Relaxed structures: ZrNI

One point defect at a time was put into ZrNI: N vacancy; Zr vacancy. The perfect cell has 24 atoms. Its lattice was held, and the atoms relaxed.

ZrNI (R-3m), relaxed in r2SCAN+D3(BJ) (VASP):
{"group": "R-3m", "cell": {"a": 3.723, "c": 31.508}, "sites": [["I", "6c", 0, 0, 0.3898], ["N", "6c", 0, 0, 0.1391], ["Zr", "6c", 0, 0, 0.2071]]}

ZrNI (R-3m), relaxed in LDA (SIESTA):
{"group": "R-3m", "cell": {"a": 3.68, "c": 31.061}, "sites": [["I", "6c", 0, 0, 0.3892], ["N", "6c", 0, 0, 0.1387], ["Zr", "6c", 0, 0, 0.2074]]}

A neutral N vacancy in ZrNI (R-3m), 24-atom cell, spin-polarized, relaxed in r2SCAN+D3(BJ) (VASP):
{"group": "R3m", "cell": {"a": 7.447, "c": 31.508}, "sites": [["I", "3a", 0, 0, 0.3884], ["I", "3a", 0, 0, 0.6086], ["I", "9b", 0.0014, 0.5007, 0.6107], ["I", "9b", 0.1692, 0.3384, 0.7251], ["N", "3a", 0, 0, 0.8607], ["N", "9b", 0.005, 0.5025, 0.1387], ["N", "9b", 0.0098, 0.5049, 0.86], ["Zr", "3a", 0, 0, 0.2096], ["Zr", "3a", 0, 0, 0.7935], ["Zr", "9b", 0.1675, 0.3349, 0.5394], ["Zr", "9b", 0.1703, 0.3406, 0.1264]]}

A neutral N vacancy in ZrNI (R-3m), 24-atom cell, spin-polarized, relaxed in PBE+D3(BJ) (VASP):
{"group": "R3m", "cell": {"a": 7.414, "c": 31.213}, "sites": [["I", "3a", 0, 0, 0.3902], ["I", "3a", 0, 0, 0.6125], ["I", "9b", 0.005, 0.5025, 0.6094], ["I", "9b", 0.1675, 0.3349, 0.7216], ["N", "3a", 0, 0, 0.1387], ["N", "9b", 0.1689, 0.3379, 0.1952], ["N", "9b", 0.1714, 0.3428, 0.4729], ["Zr", "3a", 0, 0, 0.2069], ["Zr", "3a", 0, 0, 0.79], ["Zr", "9b", 0.0014, 0.5007, 0.7936], ["Zr", "9b", 0.0064, 0.5032, 0.2074]]}

A neutral N vacancy in ZrNI (R-3m), 24-atom cell, spin-polarized, relaxed in LDA (SIESTA):
{"group": "R3m", "cell": {"a": 7.361, "c": 31.061}, "sites": [["I", "3a", 0, 0, 0.3879], ["I", "3a", 0, 0, 0.6092], ["I", "9b", 0.0016, 0.5008, 0.6112], ["I", "9b", 0.1691, 0.3382, 0.7245], ["N", "3a", 0, 0, 0.8613], ["N", "9b", 0.0043, 0.5022, 0.1381], ["N", "9b", 0.0094, 0.5047, 0.8604], ["Zr", "3a", 0, 0, 0.21], ["Zr", "3a", 0, 0, 0.7932], ["Zr", "9b", 0.1672, 0.3344, 0.5397], ["Zr", "9b", 0.1701, 0.3401, 0.126]]}

A neutral Zr vacancy in ZrNI (R-3m), 24-atom cell, spin-polarized, relaxed in r2SCAN+D3(BJ) (VASP):
{"group": "R3m", "cell": {"a": 7.447, "c": 31.508}, "sites": [["I", "3a", 0, 0, 0.3845], ["I", "3a", 0, 0, 0.6114], ["I", "9b", 0.0005, 0.5002, 0.6123], ["I", "9b", 0.1671, 0.3342, 0.7213], ["N", "3a", 0, 0, 0.1388], ["N", "3a", 0, 0, 0.8654], ["N", "9b", 0.0072, 0.5036, 0.8624], ["N", "9b", 0.0324, 0.5162, 0.14], ["Zr", "3a", 0, 0, 0.2065], ["Zr", "9b", 0.0028, 0.5014, 0.204], ["Zr", "9b", 0.1683, 0.3366, 0.127]]}

A neutral Zr vacancy in ZrNI (R-3m), 24-atom cell, spin-polarized, relaxed in PBE+D3(BJ) (VASP):
{"group": "R3m", "cell": {"a": 7.414, "c": 31.213}, "sites": [["I", "3a", 0, 0, 0.3875], ["I", "3a", 0, 0, 0.6163], ["I", "9b", 0.0002, 0.5001, 0.3865], ["I", "9b", 0.167, 0.334, 0.946], ["N", "3a", 0, 0, 0.1342], ["N", "3a", 0, 0, 0.8618], ["N", "9b", 0.1701, 0.3401, 0.4706], ["N", "9b", 0.1816, 0.3631, 0.1942], ["Zr", "3a", 0, 0, 0.793], ["Zr", "9b", 0.0001, 0.5001, 0.7957], ["Zr", "9b", 0.0026, 0.5013, 0.2069]]}

A neutral Zr vacancy in ZrNI (R-3m), 24-atom cell, spin-polarized, relaxed in LDA (SIESTA):
{"group": "R3m", "cell": {"a": 7.361, "c": 31.061}, "sites": [["I", "3a", 0, 0, 0.3842], ["I", "3a", 0, 0, 0.6121], ["I", "9b", 0.0003, 0.5002, 0.3876], ["I", "9b", 0.167, 0.3341, 0.9466], ["N", "3a", 0, 0, 0.1383], ["N", "3a", 0, 0, 0.866], ["N", "9b", 0.0066, 0.5033, 0.8627], ["N", "9b", 0.0303, 0.5151, 0.1391], ["Zr", "3a", 0, 0, 0.2067], ["Zr", "9b", 0.1674, 0.3349, 0.5375], ["Zr", "9b", 0.1679, 0.3358, 0.1265]]}
